Relaxed structures: Li8SnO6

In Li8SnO6, every Sn atom was replaced by Pt or Pb. Each began in the structure of Li8SnO6, and the atoms and the lattice relaxed within its symmetry.

Li8SnO6 (R-3), relaxed in PBEsol (VASP):
{"group": "R-3", "cell": {"a": 5.457, "c": 15.275}, "sites": [["Li", "6c", 0, 0, 0.345], ["Li", "18f", 0.02, 0.375, 0.8797], ["O", "18f", 0.013, 0.3171, 0.0812], ["Sn", "3a", 0, 0, 0]]}

Li8SnO6 (R-3), relaxed in LDA (SIESTA):
{"group": "R-3", "cell": {"a": 5.418, "c": 15.171}, "sites": [["Li", "6c", 0, 0, 0.3433], ["Li", "18f", 0.0189, 0.3729, 0.8795], ["O", "18f", 0.0121, 0.3191, 0.0816], ["Sn", "3a", 0, 0, 0]]}

Li8PtO6 (R-3), relaxed in PBEsol (VASP):
{"group": "R-3", "cell": {"a": 5.405, "c": 14.933}, "sites": [["Li", "6c", 0, 0, 0.3427], ["Li", "18f", 0.0176, 0.3146, 0.2162], ["O", "18f", 0.0131, 0.3165, 0.08], ["Pt", "3a", 0, 0, 0]]}

Li8PtO6 (R-3), relaxed in LDA (SIESTA):
{"group": "R-3", "cell": {"a": 5.356, "c": 14.753}, "sites": [["Li", "6c", 0, 0, 0.3413], ["Li", "18f", 0.018, 0.6484, 0.8826], ["O", "18f", 0.0123, 0.6951, 0.0798], ["Pt", "3a", 0, 0, 0]]}

Li8PbO6 (R-3), relaxed in PBEsol (VASP):
{"group": "R-3", "cell": {"a": 5.535, "c": 15.644}, "sites": [["Li", "6c", 0, 0, 0.3486], ["Li", "18f", 0.0175, 0.7045, 0.2123], ["O", "18f", 0.0078, 0.652, 0.7507], ["Pb", "3a", 0, 0, 0]]}

Li8PbO6 (R-3), relaxed in LDA (SIESTA):
{"group": "R-3", "cell": {"a": 5.499, "c": 15.555}, "sites": [["Li", "6c", 0, 0, 0.3461], ["Li", "18f", 0.0165, 0.7019, 0.212], ["O", "18f", 0.0056, 0.6533, 0.7511], ["Pb", "3a", 0, 0, 0]]}
